Relaxed structures: Hf3S4Se2

One point defect at a time was put into a sheet of Hf3S4Se2: S vacancy (site 2 of 2); Se vacancy. The perfect cell has 27 atoms. Its lattice was held, and the atoms relaxed.

A sheet of Hf3S4Se2, relaxed in PBEsol:
27
Lattice="8.2297 7.1425 0 -10.2952 3.5711 0 0 0 16.2435" pbc="T T F"
Se 1.713 2.182 6.506
Se 1.025 5.753 6.506
Se 0.336 9.325 6.506
S -1.731 3.37 6.683
S -5.141 4.565 6.718
S 4.465 4.565 6.718
S -2.42 6.941 6.683
S 7.187 6.941 6.683
S 3.777 8.136 6.718
Hf -0.369 1.781 8.122
Hf -3.756 2.98 8.121
Hf -7.21 4.166 8.122
Hf 2.396 4.166 8.122
Hf -1.058 5.352 8.122
Hf -4.445 6.551 8.121
Hf 5.162 6.551 8.121
Hf 1.708 7.737 8.122
Hf -1.746 8.923 8.122
S -9.28 3.767 9.526
S 0.327 3.767 9.526
S -0.361 7.338 9.526
S -2.395 1.39 9.56
S -3.083 4.962 9.56
S -3.771 8.533 9.56
Se -5.839 2.578 9.738
Se -6.527 6.149 9.738
Se 3.079 6.15 9.738

A neutral S vacancy (site 2 of 2) in a sheet of Hf3S4Se2, 27-atom cell, relaxed in PBEsol:
26
Lattice="8.2297 7.1425 0 -10.2952 3.5711 0 0 0 16.2435" pbc="T T F"
Se 1.711 2.182 6.388
Se 0.933 5.755 6.494
Se 0.251 9.289 6.494
S -1.729 3.449 6.68
S 4.543 4.52 6.728
S -5.086 4.635 6.728
S 7.218 6.869 6.68
S 3.779 8.136 6.689
Hf -0.376 1.78 7.999
Hf -7.201 4.177 8.002
Hf 2.409 4.16 8.002
Hf -3.766 2.958 8.128
Hf 5.145 6.568 8.128
Hf 1.725 7.74 8.113
Hf -0.882 5.158 8.293
Hf -4.687 6.504 8.338
Hf -1.655 9.169 8.293
S -2.364 1.396 9.544
S -3.055 5.02 9.518
S -0.43 7.325 9.456
S -3.724 8.489 9.518
S 0.415 3.658 9.581
S -9.238 3.901 9.581
Se -5.864 2.595 9.717
Se 3.062 6.125 9.717
Se -6.665 6.123 9.809

A neutral Se vacancy in a sheet of Hf3S4Se2, 27-atom cell, relaxed in PBEsol:
26
Lattice="8.2297 7.1425 0 -10.2952 3.5711 0 0 0 16.2435" pbc="T T F"
Se 1.075 5.651 6.498
Se 0.345 9.439 6.498
S -2.43 6.939 6.65
S 3.786 8.138 6.607
S -1.68 3.314 6.664
S 4.391 4.505 6.735
S -5.232 4.593 6.735
S 7.214 7.013 6.664
Hf -3.772 2.991 8.019
Hf 5.152 6.534 8.019
Hf 1.713 7.738 7.983
Hf -1.068 5.364 8.094
Hf -4.423 6.555 8.148
Hf -1.751 8.909 8.094
Hf -0.604 1.736 8.275
Hf -7.06 3.998 8.325
Hf 2.473 4.377 8.325
S 0.359 3.717 9.473
S -9.268 3.825 9.473
S -3.07 4.93 9.545
S -0.337 7.343 9.476
S -3.771 8.567 9.545
S -2.519 1.366 9.608
Se -5.754 2.47 9.799
Se -6.559 6.143 9.751
Se 3.118 6.281 9.799
